Relaxed structures: Cr3Si

In Cr3Si, every Si atom was replaced by Al or Pt. Each began in the structure of Cr3Si, and the atoms and the lattice relaxed within its symmetry.

Cr3Si (Pm-3n), relaxed in AM05 (Quantum ESPRESSO):
{"group": "Pm-3n", "cell": {"a": 4.46}, "sites": [["Cr", "6c", 0, 0.5, 0.25], ["Si", "2a", 0, 0, 0]]}

Cr3Si (Pm-3n), relaxed in HSEsol (our DFT code):
{"group": "Pm-3n", "cell": {"a": 4.418}, "sites": [["Cr", "6c", 0, 0.5, 0.25], ["Si", "2a", 0, 0, 0]]}

Cr3Al (Pm-3n), relaxed in AM05 (Quantum ESPRESSO):
{"group": "Pm-3n", "cell": {"a": 4.54}, "sites": [["Al", "2a", 0, 0, 0], ["Cr", "6c", 0, 0.5, 0.25]]}

Cr3Al (Pm-3n), relaxed in HSEsol (our DFT code):
{"group": "Pm-3n", "cell": {"a": 4.491}, "sites": [["Al", "2a", 0, 0, 0], ["Cr", "6c", 0, 0.5, 0.25]]}

Cr3Pt (Pm-3n), relaxed in AM05 (Quantum ESPRESSO):
{"group": "Pm-3n", "cell": {"a": 4.608}, "sites": [["Cr", "6c", 0, 0.5, 0.25], ["Pt", "2a", 0, 0, 0]]}

Cr3Pt (Pm-3n), relaxed in SCAN (VASP):
{"group": "Pm-3n", "cell": {"a": 4.592}, "sites": [["Cr", "6c", 0, 0.5, 0.25], ["Pt", "2a", 0, 0, 0]]}

Cr3Pt (Pm-3n), relaxed in HSEsol (our DFT code):
{"group": "Pm-3n", "cell": {"a": 4.569}, "sites": [["Cr", "6c", 0, 0.5, 0.25], ["Pt", "2a", 0, 0, 0]]}

Cr3Al (Pm-3n), held on the lattice of Cr3Si, spin-polarized, relaxed in r2SCAN (our DFT code):
{"group": "Pm-3n", "cell": {"a": 4.48}, "sites": [["Al", "2a", 0, 0, 0], ["Cr", "6c", 0, 0.5, 0.25]]}

Cr3Al (Pm-3n), held on the lattice of Cr3Si, spin-polarized, relaxed in PBEsol (our DFT code):
{"group": "Pm-3n", "cell": {"a": 4.465}, "sites": [["Al", "2a", 0, 0, 0], ["Cr", "6c", 0, 0.5, 0.25]]}

Cr3Al (Pm-3n), held on the lattice of Cr3Si, spin-polarized, relaxed in AM05 (Quantum ESPRESSO):
{"group": "Pm-3n", "cell": {"a": 4.46}, "sites": [["Al", "2a", 0, 0, 0], ["Cr", "6c", 0, 0.5, 0.25]]}

Cr3Al (Pm-3n), held on the lattice of Cr3Si, spin-polarized, relaxed in SCAN (VASP):
{"group": "Pm-3n", "cell": {"a": 4.458}, "sites": [["Al", "2a", 0, 0, 0], ["Cr", "6c", 0, 0.5, 0.25]]}
